Relaxed structures: Fe3Co3Pt2Ni2

In Fe3Co3Pt2Ni2, every Co atom was replaced by Mn or Pd. Each began in the structure of Fe3Co3Pt2Ni2, and the atoms and the lattice relaxed within its symmetry.

Fe3Pd3Pt2Ni2 (Pm), held on the lattice of Fe3Co3Pt2Ni2, spin-polarized, relaxed in PBEsol (GPAW):
{"group": "Pm", "cell": {"a": 6.399, "b": 2.731, "c": 6.789, "beta": 94.76}, "sites": [["Fe", "1a", 0.1707, 0, 0.6335], ["Fe", "1a", 0.6313, 0, 0.8048], ["Fe", "1a", 0.7623, 0, 0.4062], ["Ni", "1b", 0.3506, 0.5, 0.8795], ["Ni", "1b", 0.878, 0.5, 0.665], ["Pd", "1b", 0.0796, 0.5, 0.3256], ["Pd", "1b", 0.4698, 0.5, 0.5291], ["Pd", "1b", 0.7258, 0.5, 0.0982], ["Pt", "1a", 0.033, 0, 0.9644], ["Pt", "1a", 0.3991, 0, 0.1937]]}
